Relaxed structures: Cu3NbS4

One point defect at a time was put into Cu3NbS4: Cu vacancy; Nb-on-Cu antisite; Nb vacancy. The perfect cell has 32 atoms. Its lattice was held, and the atoms relaxed.

A neutral Cu vacancy in Cu3NbS4 (P-43m), 32-atom cell, relaxed in PBEsol (VASP):
{"group": "I-42m", "cell": {"a": 10.849, "c": 10.849}, "sites": [["Cu", "2b", 0, 0, 0.5], ["Cu", "4c", 0, 0.5, 0], ["Cu", "16j", 0.0052, 0.2498, 0.7467], ["Nb", "4d", 0, 0.5, 0.25], ["Nb", "4e", 0, 0, 0.242], ["S", "8i", 0.1209, 0.1209, 0.3703], ["S", "8i", 0.1278, 0.1278, 0.8665], ["S", "16j", 0.1195, 0.3752, 0.1273]]}
